Monoclinic BaCo2Si2 from first principles

The starting structure is that of BaRh2Si2 (P21/c), with Rh replaced by Co.

Method
VASP relaxed the atoms and the lattice in PBE, with PBE PAW potentials (Si, Co, Ba_sv_GW), a 520 eV cutoff, Gaussian smearing of 0.1 eV and 4×4×4 k-points along the computed cell's own vectors. The spins are collinear and spin–orbit coupling is left out, so no moment has an orbital part. An atom's moment is the part within a sphere round it, so the atoms' moments needn't add up to the cell's.

Computing times, on virtual CPUs of a shared server
Method | k-points | Work | Runs | Total CPU time
PBE (VASP) | 4×4×4 | 1 cell of 20 atoms, relaxed | 4 | 6.7 h
A total includes any relaxation, mostly from another method's geometry, and further runs for band edges, spin states, other properties or references, whose cells and meshes can differ.

The PBE formation energy is against the pure elements, each relaxed by the same method, and has no fitted corrections. In a test on known compounds, such values lay typically 0.05 eV per atom from measured enthalpies, and over 0.18 in one case of ten. It doesn't show whether the crystal is stable against other compounds.

Results
Net spin moment of the 20-atom cell: PBE gives 0.00 μB
Formation energy: PBE gives −0.471 eV/atom
Volume: PBE gives 18.35 Å³ per atom

In PBE the state given has no atom with a moment of 0.1 μB or more, and no gap or one of under 0.1 eV. Its spins started with sizes of 2.5 μB on Co. The crystal was first relaxed from a start with parallel spins, and two other patterns of signs were then tried at that geometry. Both ended with much the same moments as the first. An order that wasn't tried may lie lower. The relaxation kept the symmetry of the atoms and their starting spins. Any distortions of under 0.02 Å were then averaged out.

Structure
The crystal is monoclinic (P21/c). Its 20-atom cell in POSCAR format:
BaCo2Si2
1.0
7.6941 0 -0.1135
0 6.4181 0
-0.2791 0 7.436
Si Co Ba
8 8 4
Direct
0.9247 0.5798 0.6293
0.0753 0.0798 0.8707
0.0753 0.4202 0.3707
0.9247 0.9202 0.1293
0.4357 0.3547 0.685
0.5643 0.8547 0.815
0.5643 0.6453 0.315
0.4357 0.1453 0.185
0.6244 0.8937 0.1121
0.3756 0.3937 0.3879
0.3756 0.1063 0.8879
0.6244 0.6063 0.6121
0.1439 0.1685 0.1673
0.8561 0.6685 0.3327
0.8561 0.8315 0.8327
0.1439 0.3315 0.6673
0.2367 0.6153 0.9963
0.7633 0.1153 0.5037
0.7633 0.3847 0.0037
0.2367 0.8847 0.4963

Spin moments in μB, in the same order of atoms:
PBE: 0.00 0.00 0.00 0.00 0.00 0.00 0.00 0.00 0.00 0.00 0.00 0.00 0.00 0.00 0.00 0.00 0.00 0.00 0.00 0.00